Relaxed structures: BaCaAg2As2

Biaxial strain was applied to BaCaAg2As2 in the (11-20) plane. Positive strain is tensile. Indices refer to the conventional cell of the ordered crystal (P-3m1). The atoms and the rest of the lattice relaxed, so that the only stress is the imposed one.

BaCaAg2As2 (P-3m1), relaxed in LDA+SOC (our DFT code):
{"group": "P-3m1", "cell": {"a": 4.449, "c": 8.051}, "sites": [["Ag", "2d", "1/3", "2/3", 0.292], ["As", "2d", "1/3", "2/3", 0.7306], ["Ba", "1a", 0, 0, 0], ["Ca", "1b", 0, 0, 0.5]]}

BaCaAg2As2 (P-3m1), relaxed in r2SCAN+SOC (our DFT code):
{"group": "P-3m1", "cell": {"a": 4.548, "c": 8.324}, "sites": [["Ag", "2d", "1/3", "2/3", 0.2887], ["As", "2d", "1/3", "2/3", 0.7307], ["Ba", "1a", 0, 0, 0], ["Ca", "1b", 0, 0, 0.5]]}

BaCaAg2As2 (P-3m1), relaxed in revPBE0+SOC (our DFT code):
{"group": "P-3m1", "cell": {"a": 4.587, "c": 8.418}, "sites": [["Ag", "2d", "1/3", "2/3", 0.2871], ["As", "2d", "1/3", "2/3", 0.7323], ["Ba", "1a", 0, 0, 0], ["Ca", "1b", 0, 0, 0.5]]}

BaCaAg2As2 (P-3m1), relaxed in optB88-vdW (CP2K):
{"group": "P-3m1", "cell": {"a": 4.613, "c": 8.33}, "sites": [["Ag", "2d", "1/3", "2/3", 0.2935], ["As", "2d", "1/3", "2/3", 0.7309], ["Ba", "1a", 0, 0, 0], ["Ca", "1b", 0, 0, 0.5]]}

BaCaAg2As2 (P-3m1), -2% biaxial strain in the (11-20) plane, relaxed in r2SCAN (our DFT code):
{"group": "C2/m", "cell": {"a": 7.722, "b": 4.603, "c": 8.156, "beta": 90.0}, "sites": [["Ag", "4i", 0.1668, 0.5, 0.7093], ["As", "4i", 0.1693, 0.5, 0.2695], ["Ba", "2a", 0, 0, 0], ["Ca", "2c", 0, 0, 0.5]]}

BaCaAg2As2 (P-3m1), -2% biaxial strain in the (11-20) plane, relaxed in PBEsol (VASP):
{"group": "C2/m", "cell": {"a": 7.643, "b": 4.557, "c": 8.019, "beta": 90.0}, "sites": [["Ag", "4i", 0.167, 0.5, 0.7086], ["As", "4i", 0.1692, 0.5, 0.2685], ["Ba", "2a", 0, 0, 0], ["Ca", "2c", 0, 0, 0.5]]}

BaCaAg2As2 (P-3m1), -2% biaxial strain in the (11-20) plane, relaxed in LDA+SOC (our DFT code):
{"group": "C2/m", "cell": {"a": 7.552, "b": 4.504, "c": 7.891, "beta": 90.0}, "sites": [["Ag", "4i", 0.1673, 0.5, 0.7061], ["As", "4i", 0.169, 0.5, 0.2698], ["Ba", "2a", 0, 0, 0], ["Ca", "2c", 0, 0, 0.5]]}

BaCaAg2As2 (P-3m1), -2% biaxial strain in the (11-20) plane, relaxed in BEEF-vdW (VASP):
{"group": "C2/m", "cell": {"a": 7.865, "b": 4.689, "c": 8.217, "beta": 90.0}, "sites": [["Ag", "4i", 0.1661, 0.5, 0.7091], ["As", "4i", 0.17, 0.5, 0.266], ["Ba", "2a", 0, 0, 0], ["Ca", "2c", 0, 0, 0.5]]}

BaCaAg2As2 (P-3m1), -2% biaxial strain in the (11-20) plane, relaxed in r2SCAN+SOC (our DFT code):
{"group": "C2/m", "cell": {"a": 7.719, "b": 4.601, "c": 8.157, "beta": 90.0}, "sites": [["Ag", "4i", 0.1668, 0.5, 0.7095], ["As", "4i", 0.1693, 0.5, 0.2695], ["Ba", "2a", 0, 0, 0], ["Ca", "2c", 0, 0, 0.5]]}

BaCaAg2As2 (P-3m1), -2% biaxial strain in the (11-20) plane, relaxed in HSE06 (our DFT code):
{"group": "C2/m", "cell": {"a": 7.742, "b": 4.612, "c": 8.167, "beta": 90.0}, "sites": [["Ag", "4i", 0.1663, 0.5, 0.7096], ["As", "4i", 0.1697, 0.5, 0.2683], ["Ba", "2a", 0, 0, 0], ["Ca", "2c", 0, 0, 0.5]]}

BaCaAg2As2 (P-3m1), -2% biaxial strain in the (11-20) plane, relaxed in revPBE0+SOC (our DFT code):
{"group": "C2/m", "cell": {"a": 7.786, "b": 4.637, "c": 8.248, "beta": 90.0}, "sites": [["Ag", "4i", 0.1661, 0.5, 0.7109], ["As", "4i", 0.1699, 0.5, 0.2679], ["Ba", "2a", 0, 0, 0], ["Ca", "2c", 0, 0, 0.5]]}

BaCaAg2As2 (P-3m1), -1% biaxial strain in the (11-20) plane, relaxed in r2SCAN (our DFT code):
{"group": "C2/m", "cell": {"a": 7.801, "b": 4.576, "c": 8.239, "beta": 90.0}, "sites": [["Ag", "4i", 0.1667, 0.5, 0.7103], ["As", "4i", 0.1681, 0.5, 0.2694], ["Ba", "2a", 0, 0, 0], ["Ca", "2c", 0, 0, 0.5]]}

BaCaAg2As2 (P-3m1), -1% biaxial strain in the (11-20) plane, relaxed in PBEsol (VASP):
{"group": "C2/m", "cell": {"a": 7.721, "b": 4.531, "c": 8.101, "beta": 90.0}, "sites": [["Ag", "4i", 0.1668, 0.5, 0.7095], ["As", "4i", 0.1681, 0.5, 0.2683], ["Ba", "2a", 0, 0, 0], ["Ca", "2c", 0, 0, 0.5]]}

BaCaAg2As2 (P-3m1), -1% biaxial strain in the (11-20) plane, relaxed in LDA+SOC (our DFT code):
{"group": "C2/m", "cell": {"a": 7.629, "b": 4.477, "c": 7.971, "beta": 90.0}, "sites": [["Ag", "4i", 0.1669, 0.5, 0.707], ["As", "4i", 0.1679, 0.5, 0.2695], ["Ba", "2a", 0, 0, 0], ["Ca", "2c", 0, 0, 0.5]]}

BaCaAg2As2 (P-3m1), -1% biaxial strain in the (11-20) plane, relaxed in BEEF-vdW (VASP):
{"group": "C2/m", "cell": {"a": 7.945, "b": 4.661, "c": 8.301, "beta": 90.0}, "sites": [["Ag", "4i", 0.1664, 0.5, 0.7102], ["As", "4i", 0.1685, 0.5, 0.2659], ["Ba", "2a", 0, 0, 0], ["Ca", "2c", 0, 0, 0.5]]}

BaCaAg2As2 (P-3m1), -1% biaxial strain in the (11-20) plane, relaxed in r2SCAN+SOC (our DFT code):
{"group": "C2/m", "cell": {"a": 7.798, "b": 4.574, "c": 8.24, "beta": 90.0}, "sites": [["Ag", "4i", 0.1667, 0.5, 0.7104], ["As", "4i", 0.1681, 0.5, 0.2694], ["Ba", "2a", 0, 0, 0], ["Ca", "2c", 0, 0, 0.5]]}

BaCaAg2As2 (P-3m1), -1% biaxial strain in the (11-20) plane, relaxed in HSE06 (our DFT code):
{"group": "C2/m", "cell": {"a": 7.821, "b": 4.586, "c": 8.25, "beta": 90.0}, "sites": [["Ag", "4i", 0.1664, 0.5, 0.7105], ["As", "4i", 0.1683, 0.5, 0.2682], ["Ba", "2a", 0, 0, 0], ["Ca", "2c", 0, 0, 0.5]]}

BaCaAg2As2 (P-3m1), -1% biaxial strain in the (11-20) plane, relaxed in revPBE0+SOC (our DFT code):
{"group": "C2/m", "cell": {"a": 7.866, "b": 4.611, "c": 8.332, "beta": 90.0}, "sites": [["Ag", "4i", 0.1663, 0.5, 0.7119], ["As", "4i", 0.1684, 0.5, 0.2678], ["Ba", "2a", 0, 0, 0], ["Ca", "2c", 0, 0, 0.5]]}

BaCaAg2As2 (P-3m1), +1% biaxial strain in the (11-20) plane, relaxed in r2SCAN (our DFT code):
{"group": "C2/m", "cell": {"a": 7.959, "b": 4.523, "c": 8.406, "beta": 90.0}, "sites": [["Ag", "4i", 0.1669, 0.5, 0.7121], ["As", "4i", 0.165, 0.5, 0.2692], ["Ba", "2a", 0, 0, 0], ["Ca", "2c", 0, 0, 0.5]]}

BaCaAg2As2 (P-3m1), +1% biaxial strain in the (11-20) plane, relaxed in PBEsol (VASP):
{"group": "C2/m", "cell": {"a": 7.877, "b": 4.475, "c": 8.264, "beta": 90.0}, "sites": [["Ag", "4i", 0.1667, 0.5, 0.7115], ["As", "4i", 0.165, 0.5, 0.2682], ["Ba", "2a", 0, 0, 0], ["Ca", "2c", 0, 0, 0.5]]}

BaCaAg2As2 (P-3m1), +1% biaxial strain in the (11-20) plane, relaxed in LDA+SOC (our DFT code):
{"group": "C2/m", "cell": {"a": 7.783, "b": 4.422, "c": 8.132, "beta": 90.0}, "sites": [["Ag", "4i", 0.1665, 0.5, 0.7091], ["As", "4i", 0.1652, 0.5, 0.2694], ["Ba", "2a", 0, 0, 0], ["Ca", "2c", 0, 0, 0.5]]}

BaCaAg2As2 (P-3m1), +1% biaxial strain in the (11-20) plane, relaxed in BEEF-vdW (VASP):
{"group": "C2/m", "cell": {"a": 8.106, "b": 4.605, "c": 8.468, "beta": 90.0}, "sites": [["Ag", "4i", 0.1672, 0.5, 0.7121], ["As", "4i", 0.1645, 0.5, 0.2657], ["Ba", "2a", 0, 0, 0], ["Ca", "2c", 0, 0, 0.5]]}

BaCaAg2As2 (P-3m1), +1% biaxial strain in the (11-20) plane, relaxed in r2SCAN+SOC (our DFT code):
{"group": "C2/m", "cell": {"a": 7.956, "b": 4.522, "c": 8.406, "beta": 90.0}, "sites": [["Ag", "4i", 0.1669, 0.5, 0.7122], ["As", "4i", 0.165, 0.5, 0.2692], ["Ba", "2a", 0, 0, 0], ["Ca", "2c", 0, 0, 0.5]]}

BaCaAg2As2 (P-3m1), +1% biaxial strain in the (11-20) plane, relaxed in HSE06 (our DFT code):
{"group": "C2/m", "cell": {"a": 7.979, "b": 4.536, "c": 8.417, "beta": 90.0}, "sites": [["Ag", "4i", 0.1672, 0.5, 0.7124], ["As", "4i", 0.1647, 0.5, 0.268], ["Ba", "2a", 0, 0, 0], ["Ca", "2c", 0, 0, 0.5]]}

BaCaAg2As2 (P-3m1), +1% biaxial strain in the (11-20) plane, relaxed in revPBE0+SOC (our DFT code):
{"group": "C2/m", "cell": {"a": 8.025, "b": 4.561, "c": 8.5, "beta": 90.0}, "sites": [["Ag", "4i", 0.1674, 0.5, 0.7138], ["As", "4i", 0.1646, 0.5, 0.2676], ["Ba", "2a", 0, 0, 0], ["Ca", "2c", 0, 0, 0.5]]}

BaCaAg2As2 (P-3m1), +2% biaxial strain in the (11-20) plane, relaxed in r2SCAN (our DFT code):
{"group": "C2/m", "cell": {"a": 8.037, "b": 4.498, "c": 8.489, "beta": 90.0}, "sites": [["Ag", "4i", 0.1673, 0.5, 0.713], ["As", "4i", 0.1631, 0.5, 0.2691], ["Ba", "2a", 0, 0, 0], ["Ca", "2c", 0, 0, 0.5]]}

BaCaAg2As2 (P-3m1), +2% biaxial strain in the (11-20) plane, relaxed in PBEsol (VASP):
{"group": "C2/m", "cell": {"a": 7.955, "b": 4.449, "c": 8.346, "beta": 90.0}, "sites": [["Ag", "4i", 0.167, 0.5, 0.7124], ["As", "4i", 0.1633, 0.5, 0.2682], ["Ba", "2a", 0, 0, 0], ["Ca", "2c", 0, 0, 0.5]]}

BaCaAg2As2 (P-3m1), +2% biaxial strain in the (11-20) plane, relaxed in LDA+SOC (our DFT code):
{"group": "C2/m", "cell": {"a": 7.86, "b": 4.395, "c": 8.213, "beta": 90.0}, "sites": [["Ag", "4i", 0.1666, 0.5, 0.7101], ["As", "4i", 0.1636, 0.5, 0.2694], ["Ba", "2a", 0, 0, 0], ["Ca", "2c", 0, 0, 0.5]]}

BaCaAg2As2 (P-3m1), +2% biaxial strain in the (11-20) plane, relaxed in BEEF-vdW (VASP):
{"group": "C2/m", "cell": {"a": 8.186, "b": 4.578, "c": 8.552, "beta": 90.0}, "sites": [["Ag", "4i", 0.1681, 0.5, 0.713], ["As", "4i", 0.1621, 0.5, 0.2658], ["Ba", "2a", 0, 0, 0], ["Ca", "2c", 0, 0, 0.5]]}

BaCaAg2As2 (P-3m1), +2% biaxial strain in the (11-20) plane, relaxed in r2SCAN+SOC (our DFT code):
{"group": "C2/m", "cell": {"a": 8.034, "b": 4.496, "c": 8.49, "beta": 90.0}, "sites": [["Ag", "4i", 0.1673, 0.5, 0.7131], ["As", "4i", 0.1631, 0.5, 0.2691], ["Ba", "2a", 0, 0, 0], ["Ca", "2c", 0, 0, 0.5]]}

BaCaAg2As2 (P-3m1), +2% biaxial strain in the (11-20) plane, relaxed in HSE06 (our DFT code):
{"group": "C2/m", "cell": {"a": 8.058, "b": 4.511, "c": 8.5, "beta": 90.0}, "sites": [["Ag", "4i", 0.168, 0.5, 0.7133], ["As", "4i", 0.1625, 0.5, 0.268], ["Ba", "2a", 0, 0, 0], ["Ca", "2c", 0, 0, 0.5]]}

BaCaAg2As2 (P-3m1), +2% biaxial strain in the (11-20) plane, relaxed in revPBE0+SOC (our DFT code):
{"group": "C2/m", "cell": {"a": 8.104, "b": 4.538, "c": 8.584, "beta": 90.0}, "sites": [["Ag", "4i", 0.1686, 0.5, 0.7145], ["As", "4i", 0.1623, 0.5, 0.2673], ["Ba", "2a", 0, 0, 0], ["Ca", "2c", 0, 0, 0.5]]}

BaCaAg2As2 (P-3m1), +2% biaxial strain in the (11-20) plane, relaxed in optB88-vdW (CP2K):
{"group": "C2/m", "cell": {"a": 8.149, "b": 4.555, "c": 8.496, "beta": 90.0}, "sites": [["Ag", "4i", 0.1674, 0.5, 0.7081], ["As", "4i", 0.1627, 0.5, 0.2691], ["Ba", "2a", 0, 0, 0], ["Ca", "2c", 0, 0, 0.5]]}

BaCaAg2As2 (P-3m1), +2% biaxial strain in the (11-20) plane, other dimensions held, relaxed in r2SCAN (our DFT code):
{"group": "C2/m", "cell": {"a": 8.037, "b": 4.549, "c": 8.489, "beta": 90.0}, "sites": [["Ag", "4i", 0.1672, 0.5, 0.7126], ["As", "4i", 0.1644, 0.5, 0.2692], ["Ba", "2a", 0, 0, 0], ["Ca", "2c", 0, 0, 0.5]]}

BaCaAg2As2 (P-3m1), +2% biaxial strain in the (11-20) plane, other dimensions held, relaxed in PBEsol (VASP):
{"group": "C2/m", "cell": {"a": 7.955, "b": 4.503, "c": 8.346, "beta": 90.0}, "sites": [["Ag", "4i", 0.167, 0.5, 0.712], ["As", "4i", 0.1645, 0.5, 0.2683], ["Ba", "2a", 0, 0, 0], ["Ca", "2c", 0, 0, 0.5]]}

BaCaAg2As2 (P-3m1), +2% biaxial strain in the (11-20) plane, other dimensions held, relaxed in LDA+SOC (our DFT code):
{"group": "C2/m", "cell": {"a": 7.86, "b": 4.449, "c": 8.213, "beta": 90.0}, "sites": [["Ag", "4i", 0.1667, 0.5, 0.7095], ["As", "4i", 0.1648, 0.5, 0.2696], ["Ba", "2a", 0, 0, 0], ["Ca", "2c", 0, 0, 0.5]]}

BaCaAg2As2 (P-3m1), +2% biaxial strain in the (11-20) plane, other dimensions held, relaxed in BEEF-vdW (VASP):
{"group": "C2/m", "cell": {"a": 8.186, "b": 4.633, "c": 8.552, "beta": 90.0}, "sites": [["Ag", "4i", 0.1676, 0.5, 0.7126], ["As", "4i", 0.1638, 0.5, 0.2658], ["Ba", "2a", 0, 0, 0], ["Ca", "2c", 0, 0, 0.5]]}

BaCaAg2As2 (P-3m1), +2% biaxial strain in the (11-20) plane, other dimensions held, relaxed in r2SCAN+SOC (our DFT code):
{"group": "C2/m", "cell": {"a": 8.034, "b": 4.548, "c": 8.49, "beta": 90.0}, "sites": [["Ag", "4i", 0.1672, 0.5, 0.7127], ["As", "4i", 0.1644, 0.5, 0.2692], ["Ba", "2a", 0, 0, 0], ["Ca", "2c", 0, 0, 0.5]]}

BaCaAg2As2 (P-3m1), +2% biaxial strain in the (11-20) plane, other dimensions held, relaxed in HSE06 (our DFT code):
{"group": "C2/m", "cell": {"a": 8.058, "b": 4.561, "c": 8.5, "beta": 90.0}, "sites": [["Ag", "4i", 0.1676, 0.5, 0.7129], ["As", "4i", 0.164, 0.5, 0.2681], ["Ba", "2a", 0, 0, 0], ["Ca", "2c", 0, 0, 0.5]]}

BaCaAg2As2 (P-3m1), +2% biaxial strain in the (11-20) plane, other dimensions held, relaxed in revPBE0+SOC (our DFT code):
{"group": "C2/m", "cell": {"a": 8.104, "b": 4.587, "c": 8.584, "beta": 90.0}, "sites": [["Ag", "4i", 0.1682, 0.5, 0.7141], ["As", "4i", 0.1639, 0.5, 0.2674], ["Ba", "2a", 0, 0, 0], ["Ca", "2c", 0, 0, 0.5]]}
